Relaxed structures: TiVWN3

Films of TiVWN3 with (010) faces were cut to different thicknesses. Each has the bulk's composition, and bare surfaces. Indices refer to the conventional cell of the ordered crystal (Amm2). The in-plane lattice was held at the bulk's, and all atoms relaxed.

The (010) surface of TiVWN3 (Amm2), 4.3 Å film, relaxed in PBE (Quantum ESPRESSO):
18
Lattice="14.6732 0 0 0 2.7531 0 0 0 15.8421" pbc="T T F"
N 3.904 0 6.591
N 8.951 0 6.577
N 13.788 0 6.605
W 2.446 1.377 6.566
Ti 12.447 1.377 6.572
V 7.518 1.377 6.779
N 1.523 0 7.921
N 6.47 0 7.921
N 11.419 0 7.921
Ti 4.844 1.377 7.921
W 9.775 1.377 7.921
V 14.595 1.377 7.921
V 7.518 1.377 9.063
N 13.788 0 9.237
N 3.904 0 9.251
N 8.951 0 9.265
W 2.446 1.377 9.276
Ti 12.447 1.377 9.27

The (010) surface of TiVWN3 (Amm2), 5.7 Å film, relaxed in PBE (Quantum ESPRESSO):
24
Lattice="14.6732 0 0 0 2.7531 0 0 0 17.2631" pbc="T T F"
N 3.906 0 6.471
W 2.457 1.377 6.514
N 8.95 0 6.628
V 7.561 1.377 6.66
Ti 12.399 1.377 6.74
N 13.757 0 6.786
N 6.539 0 7.746
Ti 4.913 1.377 7.719
N 1.538 0 7.833
N 11.397 0 8.012
W 9.779 1.377 7.973
V 14.624 1.377 7.997
N 4.06 0 9.251
W 2.443 1.377 9.29
V 7.288 1.377 9.266
N 8.875 0 9.43
N 13.875 0 9.517
Ti 12.25 1.377 9.544
N 6.421 0 10.477
Ti 5.062 1.377 10.523
N 1.614 0 10.635
V 0.225 1.377 10.603
W 9.794 1.377 10.749
N 11.242 0 10.792

The (010) surface of TiVWN3 (Amm2), 7.1 Å film, relaxed in PBE (Quantum ESPRESSO):
30
Lattice="14.6732 0 0 0 2.7531 0 0 0 18.6842" pbc="T T F"
N 3.94 0 6.58
N 8.857 0 6.61
W 2.493 1.377 6.564
Ti 12.434 1.377 6.586
N 13.798 0 6.676
V 7.482 1.377 6.739
N 1.556 0 7.896
N 6.526 0 7.917
N 11.407 0 7.868
Ti 4.904 1.377 7.885
W 9.792 1.377 7.889
V 14.63 1.377 7.942
N 4.05 0 9.342
N 8.97 0 9.342
N 13.884 0 9.342
W 2.415 1.377 9.342
V 7.339 1.377 9.342
Ti 12.259 1.377 9.342
V 14.63 1.377 10.742
N 1.556 0 10.788
N 6.526 0 10.767
N 11.407 0 10.816
Ti 4.904 1.377 10.799
W 9.792 1.377 10.795
V 7.482 1.377 11.945
N 13.798 0 12.008
N 3.94 0 12.104
N 8.857 0 12.074
W 2.493 1.377 12.12
Ti 12.434 1.377 12.099

The (010) surface of TiVWN3 (Amm2), 8.5 Å film, relaxed in PBE (Quantum ESPRESSO):
36
Lattice="14.6732 0 0 0 2.7531 0 0 0 20.1052" pbc="T T F"
N 3.912 0 6.534
W 2.461 1.377 6.549
N 8.875 0 6.598
Ti 12.439 1.377 6.634
N 13.802 0 6.718
V 7.495 1.377 6.699
Ti 4.903 1.377 7.817
N 1.552 0 7.91
N 6.531 0 7.875
N 11.4 0 7.901
W 9.787 1.377 7.892
V 14.628 1.377 7.983
N 4.059 0 9.295
W 2.44 1.377 9.323
V 7.34 1.377 9.328
N 8.959 0 9.356
N 13.884 0 9.427
Ti 12.262 1.377 9.397
N 1.623 0 10.749
N 6.547 0 10.679
Ti 4.925 1.377 10.708
N 11.396 0 10.81
V 0.004 1.377 10.777
W 9.777 1.377 10.782
V 7.291 1.377 12.123
N 4.064 0 12.204
N 8.889 0 12.195
N 13.868 0 12.23
W 2.451 1.377 12.213
Ti 12.24 1.377 12.289
N 6.466 0 13.387
V 0.159 1.377 13.406
N 1.539 0 13.507
Ti 5.102 1.377 13.471
N 11.249 0 13.571
W 9.797 1.377 13.556
